AgH4SbO4 (P2/m)

This crystal was derived from CuH4BiO4 (P2/m; itself made from H2NiO2 by substitution) by replacing Cu by Ag, then replacing Bi by Sb.

How was it computed?
We optimised the atoms and lattice with plane-wave PBE+D3(BJ) in VASP, keeping the symmetry. We then ran the hybrid PBE0@PBE (GPAW) on the result. For comparison we relaxed it with the machine-learned potential MACE-MPA-0+D3(BJ).

Computing times, on virtual CPUs of a shared server
Method | k-points | One run
PBE+D3(BJ) (VASP) | 6×7×4 | not given
LAK (VASP) | 6×7×4 | not given
PBE0@PBE (GPAW) | 3×4×2 | 3.3 min on 2 CPUs
MACE-MPA-0+D3(BJ) | n/a | under 1 s on 1 CPU
One run is the wall time to compute the 10-atom cell from scratch, at fixed geometry with those k-points, plus any analysis of its bands, orbitals and charges, which differs between methods.

A machine-learned potential finds that this structure, once disturbed, distorts and gains at least 114 meV per atom. The PBE0@PBE k-mesh misses a band edge, which was reached by a step of 0.25 eV along the PBE+D3(BJ) bands.

Where are the atoms?
{"space_group": "P2/m (No. 10)", "abc_angstrom": [4.535, 3.676, 6.502], "angles": [90, 90.69, 90], "sites": [["H", "2m", 0.5385, 0, 0.3386], ["H", "2n", 0.4563, 0.5, 0.1808], ["O", "2m", 0.2454, 0, 0.6491], ["O", "2n", 0.2425, 0.5, 0.1981], ["Ag", "1a", 0, 0, 0], ["Sb", "1f", 0, 0.5, 0.5]]}

What is known of its stability?
At 0 K, MACE-MPA-0+D3(BJ) finds it unstable, with imaginary vibration at the zone centre (down to 163i cm⁻¹).

What does the calculation predict?
Property | Method and value
Band gap (eV) | PBE+D3(BJ) gives 0.83, PBE0@PBE gives 2.61
Formation energy (eV/atom) | PBE+D3(BJ) gives −0.807, MACE-MPA-0+D3(BJ) gives −0.979
Volume per atom (Å³) | PBE+D3(BJ) gives 10.84, MACE-MPA-0+D3(BJ) gives 10.59
Bulk modulus (GPa) | MACE-MPA-0+D3(BJ) gives 43

In PBE+D3(BJ) the gap is indirect; the valence edge is mainly O p and Ag d; the conduction edge is mainly Sb p and O p.